Relaxed structures: Hf3Te2

In Hf3Te2, one Hf atom in 15 (10-fold site) was replaced by Sc, V or Sn. All runs used one cell of 25 atoms, in which the atoms and the lattice relaxed.

Sc substituting for Hf (10-fold site) in Hf3Te2 (I4/mmm), 1 in 15, relaxed in r2SCAN+D3(BJ) (our DFT code):
{"group": "I4/m", "cell": {"a": 8.241, "c": 18.162}, "sites": [["Hf", "4e", 0, 0, 0.4055], ["Hf", "8h", 0.0998, 0.699, 0.5], ["Hf", "16i", 0.1008, 0.698, 0.0948], ["Sc", "2a", 0, 0, 0], ["Te", "4e", 0, 0, 0.1646], ["Te", "16i", 0.1005, 0.7002, 0.3334]]}

Sc substituting for Hf (10-fold site) in Hf3Te2 (I4/mmm), 1 in 15, relaxed in rVV10 (our DFT code):
{"group": "I4/m", "cell": {"a": 8.343, "c": 18.439}, "sites": [["Hf", "4e", 0, 0, 0.4069], ["Hf", "8h", 0.1006, 0.7017, 0.5], ["Hf", "16i", 0.1005, 0.6975, 0.0922], ["Sc", "2a", 0, 0, 0], ["Te", "4e", 0, 0, 0.1641], ["Te", "16i", 0.1008, 0.7002, 0.3331]]}

Sc substituting for Hf (10-fold site) in Hf3Te2 (I4/mmm), 1 in 15, relaxed in BEEF-vdW (VASP):
{"group": "I4/m", "cell": {"a": 8.304, "c": 18.698}, "sites": [["Hf", "4e", 0, 0, 0.4084], ["Hf", "8h", 0.1004, 0.7011, 0.5], ["Hf", "16i", 0.1006, 0.6977, 0.0909], ["Sc", "2a", 0, 0, 0], ["Te", "4e", 0, 0, 0.1614], ["Te", "16i", 0.1007, 0.7002, 0.3363]]}

Sc substituting for Hf (10-fold site) in Hf3Te2 (I4/mmm), 1 in 15, relaxed in HSE06+D3(BJ) (our DFT code):
{"group": "I4/m", "cell": {"a": 8.143, "c": 17.248}, "sites": [["Hf", "4e", 0, 0, 0.4005], ["Hf", "8h", 0.0983, 0.6959, 0.5], ["Hf", "16i", 0.1009, 0.6989, 0.1012], ["Sc", "2a", 0, 0, 0], ["Te", "4e", 0, 0, 0.1731], ["Te", "16i", 0.1, 0.7003, 0.3258]]}

V substituting for Hf (10-fold site) in Hf3Te2 (I4/mmm), 1 in 15, relaxed in r2SCAN+D3(BJ) (our DFT code):
{"group": "I4/m", "cell": {"a": 8.209, "c": 18.092}, "sites": [["Hf", "4e", 0, 0, 0.4029], ["Hf", "8h", 0.091, 0.7062, 0.5], ["Hf", "16i", 0.0987, 0.7064, 0.0899], ["Te", "4e", 0, 0, 0.1637], ["Te", "16i", 0.0989, 0.6972, 0.3345], ["V", "2a", 0, 0, 0]]}

V substituting for Hf (10-fold site) in Hf3Te2 (I4/mmm), 1 in 15, relaxed in rVV10 (our DFT code):
{"group": "I4/m", "cell": {"a": 8.3, "c": 18.392}, "sites": [["Hf", "4e", 0, 0, 0.4045], ["Hf", "8h", 0.0912, 0.7064, 0.5], ["Hf", "16i", 0.0984, 0.707, 0.0884], ["Te", "4e", 0, 0, 0.1647], ["Te", "16i", 0.0985, 0.6973, 0.3341], ["V", "2a", 0, 0, 0]]}

V substituting for Hf (10-fold site) in Hf3Te2 (I4/mmm), 1 in 15, relaxed in BEEF-vdW (VASP):
{"group": "I4/m", "cell": {"a": 8.265, "c": 18.646}, "sites": [["Hf", "4e", 0, 0, 0.406], ["Hf", "8h", 0.0907, 0.7063, 0.5], ["Hf", "16i", 0.0985, 0.7071, 0.0869], ["Te", "4e", 0, 0, 0.1616], ["Te", "16i", 0.0984, 0.6971, 0.3373], ["V", "2a", 0, 0, 0]]}

V substituting for Hf (10-fold site) in Hf3Te2 (I4/mmm), 1 in 15, relaxed in HSE06+D3(BJ) (our DFT code):
{"group": "I4/m", "cell": {"a": 8.116, "c": 17.143}, "sites": [["Hf", "4e", 0, 0, 0.3957], ["Hf", "8h", 0.0893, 0.7066, 0.5], ["Hf", "16i", 0.0988, 0.7073, 0.095], ["Te", "4e", 0, 0, 0.1724], ["Te", "16i", 0.0993, 0.6965, 0.3267], ["V", "2a", 0, 0, 0]]}

Sn substituting for Hf (10-fold site) in Hf3Te2 (I4/mmm), 1 in 15, relaxed in r2SCAN+D3(BJ) (our DFT code):
{"group": "I4/m", "cell": {"a": 8.149, "c": 18.348}, "sites": [["Hf", "4e", 0, 0, 0.4086], ["Hf", "8h", 0.0904, 0.6906, 0.5], ["Hf", "16i", 0.1003, 0.7077, 0.0968], ["Sn", "2a", 0, 0, 0], ["Te", "4e", 0, 0, 0.1822], ["Te", "16i", 0.0965, 0.6983, 0.3344]]}

Sn substituting for Hf (10-fold site) in Hf3Te2 (I4/mmm), 1 in 15, relaxed in rVV10 (our DFT code):
{"group": "I4/m", "cell": {"a": 8.247, "c": 18.702}, "sites": [["Hf", "4e", 0, 0, 0.4105], ["Hf", "8h", 0.0895, 0.6918, 0.5], ["Hf", "16i", 0.1006, 0.7073, 0.0947], ["Sn", "2a", 0, 0, 0], ["Te", "4e", 0, 0, 0.1813], ["Te", "16i", 0.0965, 0.6982, 0.3344]]}

Sn substituting for Hf (10-fold site) in Hf3Te2 (I4/mmm), 1 in 15, relaxed in BEEF-vdW (VASP):
{"group": "I4/m", "cell": {"a": 8.199, "c": 19.011}, "sites": [["Hf", "4e", 0, 0, 0.4125], ["Hf", "8h", 0.0894, 0.6903, 0.5], ["Hf", "16i", 0.1003, 0.7086, 0.0934], ["Sn", "2a", 0, 0, 0], ["Te", "4e", 0, 0, 0.1797], ["Te", "16i", 0.0957, 0.6985, 0.3379]]}

Sn substituting for Hf (10-fold site) in Hf3Te2 (I4/mmm), 1 in 15, relaxed in HSE06+D3(BJ) (our DFT code):
{"group": "I4/m", "cell": {"a": 8.075, "c": 17.285}, "sites": [["Hf", "4e", 0, 0, 0.4004], ["Hf", "8h", 0.0901, 0.6915, 0.5], ["Hf", "16i", 0.101, 0.707, 0.1026], ["Sn", "2a", 0, 0, 0], ["Te", "4e", 0, 0, 0.1891], ["Te", "16i", 0.0974, 0.697, 0.3261]]}
